Monoclinic CaMg5La4 from first principles

CaMg5La4 was derived from Ca3La2 (R-3m) by replacing 83.3% of the Ca by Mg in an ordered pattern.

Method
Structure relaxed by PBEsol in a DFT program. Relaxed separately: the hybrid HSE06 and r2SCAN.

Computing times, on virtual CPUs of a shared Intel Xeon server
Method | k-points | One run
PBEsol | 13×8×3 | 2 min on 2 CPUs
r2SCAN | 13×8×3 | 2.1 min on 2 CPUs
HSE06 | 12×8×3 | 2.4 min on 16 CPUs
One run is the wall time to compute the 10-atom cell from scratch, at fixed geometry with those k-points, plus any analysis of its bands, orbitals and charges, which differs between methods.

A machine-learned potential finds that this structure, once disturbed, distorts and gains at least 48 meV per atom. HSE06 tends to make a metal's bands too wide and its moments too large, so a GGA is often nearer to measurement. The density of states is a broadened average over interpolated bands, and can be 20% or more from the value at the Fermi level itself. The k-mesh alone changes the proportions of a cell here by 27.3%, so axial ratios and single lattice constants are uncertain by about that much.

Structure
data_CaMg5La4
_symmetry_space_group_name_H-M 'P2/m'
_symmetry_Int_Tables_number 10
_cell_length_a 5.986
_cell_length_b 3.498
_cell_length_c 14.151
_cell_angle_alpha 90
_cell_angle_beta 97.91
_cell_angle_gamma 90
loop_
_atom_site_label
_atom_site_fract_x
_atom_site_fract_y
_atom_site_fract_z
Mg1 0 0 0
Ca1 0.5 0.5 0
Mg2 0.0844 0.5 0.8171
Mg3 0.3745 0 0.1935
La1 0.1968 0 0.6187
La2 0.2881 0.5 0.4017

Properties
Formation energy (eV/atom): PBEsol gives 0.021, HSE06 gives 0.027, r2SCAN gives 0.033
Volume per atom (Å³): PBEsol gives 29.35, HSE06 gives 31.88, r2SCAN gives 30.69
Density of states within 0.4 eV of E_F (states/eV per atom): PBEsol gives 0.96, HSE06 gives 0.77, r2SCAN gives 0.90

It has no band gap in PBEsol. It has none in HSE06 either. The hybrid HISS in a DFT program has no result, as its relaxation didn't settle in 14 steps. The machine-learned potential PET-MAD-S 1.6 has no result, as its cell changes shape by over a third as it relaxes.

Stability
At 0 K, PBEsol finds no imaginary vibration at the zone centre. In PBEsol it is unstable against its elements.